Relaxed structures: Cd2HgS2Se

In Cd2HgS2Se, a fraction x of the Hg atoms was replaced by Zn. Every composition used one cell of 12 atoms with 2 of these sites, and the atoms and the lattice relaxed.

Cd2HgS2Se (Cmc21), relaxed in PBEsol (VASP):
{"group": "Cmc2_1", "cell": {"a": 12.594, "b": 7.271, "c": 6.85}, "sites": [["Cd", "8b", 0.1721, 0.3382, 0.5164], ["Hg", "4a", 0, 0.1784, 0.0003], ["S", "8b", 0.1696, 0.3367, 0.8861], ["Se", "4a", 0, 0.171, 0.3887]]}

Cd2HgS2Se (Cmc21), relaxed in mBEEF (VASP):
{"group": "Cmc2_1", "cell": {"a": 12.731, "b": 7.356, "c": 6.937}, "sites": [["Cd", "8b", 0.1722, 0.3385, 0.4843], ["Hg", "4a", 0, 0.1741, 0.9966], ["S", "8b", 0.1686, 0.3357, 0.1141], ["Se", "4a", 0, 0.1702, 0.6127]]}

Cd2HgS2Se (Cmc21), relaxed in LDA (SIESTA):
{"group": "Cmc2_1", "cell": {"a": 12.406, "b": 7.153, "c": 6.704}, "sites": [["Cd", "8b", 0.1715, 0.3383, 0.5171], ["Hg", "4a", 0, 0.1836, 0.9961], ["S", "8b", 0.1705, 0.3371, 0.8877], ["Se", "4a", 0, 0.1691, 0.3883]]}

Cd4ZnHgS4Se2 (Cm), relaxed in r2SCAN (GPAW):
{"group": "Cm", "cell": {"a": 7.213, "b": 12.443, "c": 6.814, "beta": 90.14}, "sites": [["Cd", "4b", 0.1604, 0.3279, 0.9848], ["Cd", "4b", 0.3343, 0.1678, 0.4809], ["Hg", "2a", 0.3312, 0.5, 0.4953], ["S", "4b", 0.1626, 0.3298, 0.6112], ["S", "4b", 0.3254, 0.1579, 0.1078], ["Se", "2a", 0.1732, 0, 0.6413], ["Se", "2a", 0.3507, 0.5, 0.1036], ["Zn", "2a", 0.1794, 0, 0.002]]}

Cd4ZnHgS4Se2 (Cm), relaxed in LDA (SIESTA):
{"group": "Cm", "cell": {"a": 7.061, "b": 12.14, "c": 6.659, "beta": 90.2}, "sites": [["Cd", "4b", 0.1625, 0.3281, 0.9834], ["Cd", "4b", 0.3337, 0.1675, 0.4791], ["Hg", "2a", 0.3233, 0.5, 0.5012], ["S", "4b", 0.1609, 0.329, 0.6103], ["S", "4b", 0.3292, 0.159, 0.1068], ["Se", "2a", 0.1688, 0, 0.6398], ["Se", "2a", 0.3524, 0.5, 0.1083], ["Zn", "2a", 0.1832, 0, 0.0033]]}

Cd2ZnS2Se (Cmc21), relaxed in PBEsol (VASP):
{"group": "Cmc2_1", "cell": {"a": 12.15, "b": 7.073, "c": 6.668}, "sites": [["Cd", "8b", 0.1678, 0.3348, 0.4825], ["S", "8b", 0.1587, 0.3268, 0.1035], ["Se", "4a", 0, 0.1485, 0.6335], ["Zn", "4a", 0, 0.1736, 0.0002]]}
